Relaxed structures: Fe14AlSn

Biaxial strain was applied to Fe14AlSn in the (010) plane. Positive strain is tensile. Indices refer to the conventional cell of the ordered crystal (Cmmm). The atoms and the rest of the lattice relaxed, so that the only stress is the imposed one.

Fe14AlSn (Cmmm), -2% biaxial strain in the (010) plane, spin-polarized, relaxed in PBEsol:
{"group": "Cmmm", "cell": {"a": 5.7, "b": 8.088, "c": 7.811}, "sites": [["Al", "2c", 0, 0.5, 0.5], ["Fe", "2a", 0, 0, 0], ["Fe", "2b", 0, 0.5, 0], ["Fe", "4e", 0.25, 0.25, 0], ["Fe", "4f", 0.25, 0.25, 0.5], ["Fe", "8n", 0, 0.2518, 0.249], ["Fe", "8o", 0.2444, 0.5, 0.2359], ["Sn", "2d", 0, 0, 0.5]]}

Fe14AlSn (Cmmm), -2% biaxial strain in the (010) plane, spin-polarized, relaxed in r2SCAN (doubtful):
{"group": "Cmmm", "cell": {"a": 5.888, "b": 8.326, "c": 7.919}, "sites": [["Al", "2c", 0, 0.5, 0.5], ["Fe", "2a", 0, 0, 0], ["Fe", "2b", 0, 0.5, 0], ["Fe", "4e", 0.25, 0.25, 0], ["Fe", "4f", 0.25, 0.25, 0.5], ["Fe", "8n", 0, 0.2519, 0.2502], ["Fe", "8o", 0.2437, 0.5, 0.236], ["Sn", "2d", 0, 0, 0.5]]}

Fe14AlSn (Cmmm), -1% biaxial strain in the (010) plane, spin-polarized, relaxed in PBEsol:
{"group": "Cmmm", "cell": {"a": 5.759, "b": 8.039, "c": 7.89}, "sites": [["Al", "2c", 0, 0.5, 0.5], ["Fe", "2a", 0, 0, 0], ["Fe", "2b", 0, 0.5, 0], ["Fe", "4e", 0.25, 0.25, 0], ["Fe", "4f", 0.25, 0.25, 0.5], ["Fe", "8n", 0, 0.2517, 0.2491], ["Fe", "8o", 0.2444, 0.5, 0.2367], ["Sn", "2d", 0, 0, 0.5]]}

Fe14AlSn (Cmmm), -1% biaxial strain in the (010) plane, spin-polarized, relaxed in r2SCAN (doubtful):
{"group": "Cmmm", "cell": {"a": 5.948, "b": 8.269, "c": 7.999}, "sites": [["Al", "2c", 0, 0.5, 0.5], ["Fe", "2a", 0, 0, 0], ["Fe", "2b", 0, 0.5, 0], ["Fe", "4e", 0.25, 0.25, 0], ["Fe", "4f", 0.25, 0.25, 0.5], ["Fe", "8n", 0, 0.2519, 0.251], ["Fe", "8o", 0.2436, 0.5, 0.2361], ["Sn", "2d", 0, 0, 0.5]]}

Fe14AlSn (Cmmm), +1% biaxial strain in the (010) plane, spin-polarized, relaxed in PBEsol:
{"group": "Cmmm", "cell": {"a": 5.875, "b": 7.936, "c": 8.05}, "sites": [["Al", "2c", 0, 0.5, 0.5], ["Fe", "2a", 0, 0, 0], ["Fe", "2b", 0, 0.5, 0], ["Fe", "4e", 0.25, 0.25, 0], ["Fe", "4f", 0.25, 0.25, 0.5], ["Fe", "8n", 0, 0.2516, 0.2495], ["Fe", "8o", 0.2446, 0.5, 0.2369], ["Sn", "2d", 0, 0, 0.5]]}

Fe14AlSn (Cmmm), +1% biaxial strain in the (010) plane, spin-polarized, relaxed in r2SCAN:
{"group": "Cmmm", "cell": {"a": 6.068, "b": 8.13, "c": 8.161}, "sites": [["Al", "2c", 0, 0.5, 0.5], ["Fe", "2a", 0, 0, 0], ["Fe", "2b", 0, 0.5, 0], ["Fe", "4e", 0.25, 0.25, 0], ["Fe", "4f", 0.25, 0.25, 0.5], ["Fe", "8n", 0, 0.2517, 0.2528], ["Fe", "8o", 0.2432, 0.5, 0.237], ["Sn", "2d", 0, 0, 0.5]]}

Fe14AlSn (Cmmm), +2% biaxial strain in the (010) plane, spin-polarized, relaxed in PBEsol:
{"group": "Cmmm", "cell": {"a": 5.933, "b": 7.879, "c": 8.129}, "sites": [["Al", "2c", 0, 0.5, 0.5], ["Fe", "2a", 0, 0, 0], ["Fe", "2b", 0, 0.5, 0], ["Fe", "4e", 0.25, 0.25, 0], ["Fe", "4f", 0.25, 0.25, 0.5], ["Fe", "8n", 0, 0.2515, 0.2496], ["Fe", "8o", 0.2447, 0.5, 0.2368], ["Sn", "2d", 0, 0, 0.5]]}

Fe14AlSn (Cmmm), +2% biaxial strain in the (010) plane, spin-polarized, relaxed in r2SCAN:
{"group": "Cmmm", "cell": {"a": 6.128, "b": 8.068, "c": 8.242}, "sites": [["Al", "2c", 0, 0.5, 0.5], ["Fe", "2a", 0, 0, 0], ["Fe", "2b", 0, 0.5, 0], ["Fe", "4e", 0.25, 0.25, 0], ["Fe", "4f", 0.25, 0.25, 0.5], ["Fe", "8n", 0, 0.2515, 0.2533], ["Fe", "8o", 0.2431, 0.5, 0.2372], ["Sn", "2d", 0, 0, 0.5]]}

Fe14AlSn (Cmmm), +2% biaxial strain in the (010) plane, other dimensions held, spin-polarized, relaxed in PBEsol:
{"group": "Cmmm", "cell": {"a": 5.933, "b": 7.989, "c": 8.129}, "sites": [["Al", "2c", 0, 0.5, 0.5], ["Fe", "2a", 0, 0, 0], ["Fe", "2b", 0, 0.5, 0], ["Fe", "4e", 0.25, 0.25, 0], ["Fe", "4f", 0.25, 0.25, 0.5], ["Fe", "8n", 0, 0.2516, 0.2496], ["Fe", "8o", 0.2445, 0.5, 0.2366], ["Sn", "2d", 0, 0, 0.5]]}

Fe14AlSn (Cmmm), +2% biaxial strain in the (010) plane, other dimensions held, spin-polarized, relaxed in r2SCAN:
{"group": "Cmmm", "cell": {"a": 6.128, "b": 8.201, "c": 8.242}, "sites": [["Al", "2c", 0, 0.5, 0.5], ["Fe", "2a", 0, 0, 0], ["Fe", "2b", 0, 0.5, 0], ["Fe", "4e", 0.25, 0.25, 0], ["Fe", "4f", 0.25, 0.25, 0.5], ["Fe", "8n", 0, 0.2517, 0.253], ["Fe", "8o", 0.2431, 0.5, 0.2365], ["Sn", "2d", 0, 0, 0.5]]}
